Ba2Bi2Se5 (P-3m1)

Ba2Bi2Se5 was modelled from Pb2Bi2Se5 (P-3m1) by replacing Pb by Ba.

Method
Quantum ESPRESSO relaxed the cell in rev-vdW-DF2, with GBRV 1.5 ultrasoft PBE pseudopotentials, cutoffs of 45 Ry for the orbitals and 360 Ry for the density, and Gaussian smearing of 0.02 eV. That geometry also served for the hybrid HSE06 (VASP) and r2SCAN+rVV10 (VASP).

Computing times, on virtual CPUs of a shared server
Method | k-points | One run
rev-vdW-DF2 (Quantum ESPRESSO) | 7×7×2 | 3.2 min on 8 CPUs
r2SCAN+rVV10 (VASP) | 7×7×2 | not given
HSE06 (VASP) | 4×4×1 | not given
One run is the wall time to compute the 9-atom cell from scratch, at fixed geometry with those k-points, plus any analysis of its bands, orbitals and charges, which differs between methods.

Spin-orbit coupling is left out of the properties listed below, though the crystal holds Bi.

Structure
The crystal is trigonal (P-3m1). Its primitive cell in JSON:
{"lattice_angstrom": [[-2.1998, -3.8102, 0.0], [4.3996, 0.0, 0.0], [0.0, 0.0, 17.1593]], "species": ["Se", "Se", "Se", "Se", "Se", "Ba", "Ba", "Bi", "Bi"], "fractional": [[0.6667, 0.3333, 0.5727], [0.3333, 0.6667, 0.7663], [0.6667, 0.3333, 0.2337], [0.0, 0.0, 0.0], [0.3333, 0.6667, 0.4273], [0.3333, 0.6667, 0.1175], [0.6667, 0.3333, 0.8825], [0.0, 0.0, 0.657], [0.0, 0.0, 0.343]]}

Stability
At 0 K, local-orbital rev-vdW-DF2 in the program CP2K finds no imaginary vibration at the zone centre.

Properties
Property | rev-vdW-DF2 | HSE06 | r2SCAN+rVV10
Band gap (eV) | 0.47 | 1.03 | 0.71
Formation energy (eV/atom) | −1.103 | n/a | n/a
Volume per atom (Å³) | 31.96 | n/a | n/a
Harmonic-mean electron mass (m_e) | 0.226 | n/a | 0.265
Harmonic-mean hole mass (m_e) | 0.52 | n/a | 0.51

In rev-vdW-DF2 the gap is direct; the valence edge is mainly Se p; the conduction edge is mainly Bi p.